Computed properties of InGa3AlBP6 (P1)

InGa3AlBP6 was derived from InGa3Al2P6 (C2; itself made from GaAlP2 by substitution) by replacing 50% of the Al by B in an ordered pattern.

The geometry is from r2SCAN (our DFT code, 500 eV cutoff). Single-point runs followed with the hybrid HSE06@PBE (GPAW). Values from PBEsol (our DFT code) follow a separate relaxation.

Computing times, on virtual CPUs of a shared Intel Xeon (Granite Rapids) server
Method | k-points | One run
r2SCAN (our DFT code) | 5×5×3 | 5.6 min on 1 CPU
PBEsol (our DFT code) | 5×5×3 | 2.7 min on 1 CPU
r2SCAN+D3(BJ)-ATM (our DFT code) | 5×5×3 | 91 s on 1 CPU
HSE06@PBE (GPAW) | 3×3×2 | not given
One run is the wall time to compute the 12-atom cell from scratch, at fixed geometry with those k-points, plus any analysis of its bands, orbitals and charges, which differs between methods.

The formation energy's elemental references include orthorhombic P.

Property | r2SCAN | HSE06@PBE | PBEsol
Band gap (eV) | 1.49 | 1.91 | 1.08
Formation energy (eV/atom) | −0.433 | n/a | −0.322
Volume per atom (Å³) | 19.40 | n/a | 19.20
Mean static permittivity | 11.5 | n/a | n/a
Bulk modulus (GPa) | n/a | n/a | 90

In r2SCAN the gap is indirect; the valence edge is mainly P p.

At 0 K, r2SCAN finds no imaginary vibration at the zone centre. Its r2SCAN energy of mixing from InGa3Al2P6 and InGa3B2P6 in the C2 structure is +14 meV/atom.

The crystal is triclinic (P1). Its primitive cell in fractional coordinates:
a, b, c = 6.541, 6.535, 7.6 Å; α, β, γ = 106.05°, 106.08°, 48.8°
B 0.6674 0.6705 0.8376
Al 0.3269 0.3258 0.1496
P 0.0282 0.6047 0.9091
P 0.439 0.8896 0.0549
P 0.4696 0.8871 0.6172
P 0.7206 0.3177 0.7698
P 0.7415 0.2539 0.2355
P 0.1023 0.545 0.4128
Ga 0.9968 0.0054 0.9886
Ga 0.3315 0.3356 0.6826
Ga 0.6695 0.6644 0.3314
In 0.0068 0.0002 0.5109